Relaxed structures: Ga3As2Sb

Films of Ga3As2Sb with (100) faces were cut to different thicknesses. Each has the bulk's composition, and bare surfaces. Indices refer to the conventional cell of the ordered crystal (I-4m2). On the cubic axes of the simpler crystal in which As and Sb aren't told apart, (100) is of the type {110}. The in-plane lattice was held at the bulk's, and all atoms relaxed.

Ga3As2Sb (I-4m2), relaxed in PBEsol (GPAW):
{"group": "I-4m2", "cell": {"a": 4.132, "c": 17.436}, "sites": [["As", "4f", 0, 0.5, 0.0795], ["Ga", "2a", 0, 0, 0], ["Ga", "4e", 0, 0, 0.3409], ["Sb", "2d", 0, 0.5, 0.75]]}

The (100) surface of Ga3As2Sb (I-4m2), 4.1 Å film, relaxed in PBEsol (GPAW):
12
Lattice="4.1321 0 0 0 17.4354 0 0 0 15.0602" pbc="T T F"
Sb 0 13.396 5.689
As 0 7.308 6.379
As 0 1.776 6.693
Ga 2.066 14.385 6.921
Ga 2.066 8.406 7.171
Ga 0 11.394 7.357
Ga 2.066 2.677 7.703
Ga 0 17.123 7.889
Ga 0 5.667 8.139
As 2.066 10.494 8.367
As 2.066 16.025 8.681
Sb 2.066 4.678 9.371

The (100) surface of Ga3As2Sb (I-4m2), 6.2 Å film, relaxed in PBEsol (GPAW):
18
Lattice="4.1321 0 0 0 17.4354 0 0 0 17.1204" pbc="T T F"
Sb 0 13.032 6.139
As 0 1.306 6.305
As 0 7.341 6.305
Ga 2.066 2.538 6.878
Ga 2.066 8.551 6.92
Ga 2.066 14.392 6.909
Ga 0 0.224 8.56
Sb 2.066 4.59 8.56
Ga 0 6.25 8.56
As 2.066 10.395 8.56
Ga 0 11.848 8.56
As 2.066 16.216 8.56
Ga 2.066 2.538 10.243
Ga 2.066 8.551 10.201
Ga 2.066 14.392 10.211
As 0 1.306 10.816
As 0 7.341 10.815
Sb 0 13.032 10.982

The (100) surface of Ga3As2Sb (I-4m2), 10.3 Å film, relaxed in PBEsol (GPAW):
30
Lattice="4.1321 0 0 0 17.4354 0 0 0 21.2409" pbc="T T F"
Sb 0 13.034 6.105
As 0 1.244 6.326
As 0 7.265 6.329
Ga 2.066 2.447 6.918
Ga 2.066 8.421 7.011
Ga 2.066 14.309 7.015
Ga 0 11.687 8.408
Ga 0 0.113 8.534
Sb 2.066 4.501 8.523
Ga 0 6.107 8.527
As 2.066 10.292 8.567
As 2.066 16.156 8.603
As 0 1.476 10.62
Ga 2.066 2.883 10.62
As 0 7.466 10.62
Ga 2.066 8.887 10.62
Sb 0 13.141 10.62
Ga 2.066 14.732 10.62
As 2.066 16.156 12.638
Ga 0 0.113 12.707
Sb 2.066 4.501 12.718
Ga 0 6.107 12.714
As 2.066 10.292 12.674
Ga 0 11.687 12.833
Ga 2.066 8.421 14.23
Ga 2.066 14.309 14.226
Ga 2.066 2.447 14.323
As 0 1.244 14.914
As 0 7.265 14.911
Sb 0 13.034 15.136
